Relaxed structures: PbBrI

In PbBrI, every Pb atom was replaced by Ge, Sr or Sn. Each began in the structure of PbBrI, and the atoms and the lattice relaxed within its symmetry.

PbBrI (C2/m), relaxed in r2SCAN+rVV10 (our DFT code):
{"group": "C2/m", "cell": {"a": 15.288, "b": 4.491, "c": 7.719, "beta": 118.01}, "sites": [["Br", "4i", 0.1278, 0, 0.798], ["I", "4i", 0.1084, 0.5, 0.2881], ["Pb", "4i", 0.2489, 0, 0.2447]]}

PbBrI (C2/m), relaxed in rVV10 (our DFT code):
{"group": "C2/m", "cell": {"a": 15.189, "b": 4.54, "c": 7.812, "beta": 119.19}, "sites": [["Br", "4i", 0.1231, 0, 0.7889], ["I", "4i", 0.1035, 0.5, 0.2839], ["Pb", "4i", 0.2476, 0, 0.2432]]}

PbBrI (C2/m), relaxed in vdW-DF (SIESTA):
{"group": "C2/m", "cell": {"a": 15.58, "b": 4.621, "c": 7.956, "beta": 119.7}, "sites": [["Br", "4i", 0.1255, 0, 0.7861], ["I", "4i", 0.1059, 0.5, 0.2862], ["Pb", "4i", 0.2461, 0, 0.2409]]}

GeBrI (C2/m), relaxed in r2SCAN+rVV10 (our DFT code):
{"group": "C2/m", "cell": {"a": 14.782, "b": 4.127, "c": 7.078, "beta": 114.9}, "sites": [["Br", "4i", 0.1335, 0, 0.8161], ["Ge", "4i", 0.244, 0, 0.238], ["I", "4i", 0.1152, 0.5, 0.2951]]}

GeBrI (C2/m), relaxed in rVV10 (our DFT code):
{"group": "C2/m", "cell": {"a": 14.789, "b": 4.195, "c": 7.203, "beta": 116.6}, "sites": [["Br", "4i", 0.1287, 0, 0.8024], ["Ge", "4i", 0.2476, 0, 0.2428], ["I", "4i", 0.1118, 0.5, 0.2907]]}

GeBrI (C2/m), relaxed in vdW-DF (SIESTA):
{"group": "C2/m", "cell": {"a": 15.235, "b": 4.273, "c": 7.336, "beta": 116.95}, "sites": [["Br", "4i", 0.1302, 0, 0.7996], ["Ge", "4i", 0.2476, 0, 0.2418], ["I", "4i", 0.1144, 0.5, 0.2919]]}

SrBrI (C2/m), relaxed in r2SCAN+rVV10 (our DFT code):
{"group": "C2/m", "cell": {"a": 15.127, "b": 4.662, "c": 8.016, "beta": 118.82}, "sites": [["Br", "4i", 0.1357, 0, 0.8074], ["I", "4i", 0.1108, 0.5, 0.2938], ["Sr", "4i", 0.249, 0, 0.2418]]}

SrBrI (C2/m), relaxed in vdW-DF (SIESTA):
{"group": "C2/m", "cell": {"a": 15.258, "b": 4.751, "c": 8.191, "beta": 121.63}, "sites": [["Br", "4i", 0.1357, 0, 0.7884], ["I", "4i", 0.1043, 0.5, 0.2928], ["Sr", "4i", 0.2384, 0, 0.2309]]}

SnBrI (C2/m), relaxed in r2SCAN+rVV10 (our DFT code):
{"group": "C2/m", "cell": {"a": 15.212, "b": 4.397, "c": 7.558, "beta": 117.36}, "sites": [["Br", "4i", 0.1279, 0, 0.8006], ["I", "4i", 0.1099, 0.5, 0.2882], ["Sn", "4i", 0.2494, 0, 0.2448]]}

SnBrI (C2/m), relaxed in rVV10 (our DFT code):
{"group": "C2/m", "cell": {"a": 15.144, "b": 4.458, "c": 7.678, "beta": 118.7}, "sites": [["Br", "4i", 0.1234, 0, 0.7903], ["I", "4i", 0.1054, 0.5, 0.2846], ["Sn", "4i", 0.2491, 0, 0.2444]]}

SnBrI (C2/m), relaxed in vdW-DF (SIESTA):
{"group": "C2/m", "cell": {"a": 15.542, "b": 4.542, "c": 7.83, "beta": 119.22}, "sites": [["Br", "4i", 0.1258, 0, 0.7869], ["I", "4i", 0.1075, 0.5, 0.2872], ["Sn", "4i", 0.2476, 0, 0.2427]]}

SnBrI (C2/m), held on the lattice of PbBrI, relaxed in r2SCAN+rVV10 (our DFT code):
{"group": "C2/m", "cell": {"a": 15.279, "b": 4.492, "c": 7.718, "beta": 118.0}, "sites": [["Br", "4i", 0.131, 0, 0.8093], ["I", "4i", 0.1134, 0.5, 0.2853], ["Sn", "4i", 0.249, 0, 0.2424]]}

SnBrI (C2/m), held on the lattice of PbBrI, relaxed in rVV10 (our DFT code):
{"group": "C2/m", "cell": {"a": 15.19, "b": 4.539, "c": 7.811, "beta": 119.19}, "sites": [["Br", "4i", 0.1261, 0, 0.7931], ["I", "4i", 0.1075, 0.5, 0.2859], ["Sn", "4i", 0.2494, 0, 0.2446]]}

SnBrI (C2/m), held on the lattice of PbBrI, relaxed in vdW-DF (SIESTA):
{"group": "C2/m", "cell": {"a": 15.571, "b": 4.622, "c": 7.959, "beta": 119.66}, "sites": [["Br", "4i", 0.1285, 0, 0.7882], ["I", "4i", 0.1092, 0.5, 0.2901], ["Sn", "4i", 0.2474, 0, 0.2425]]}
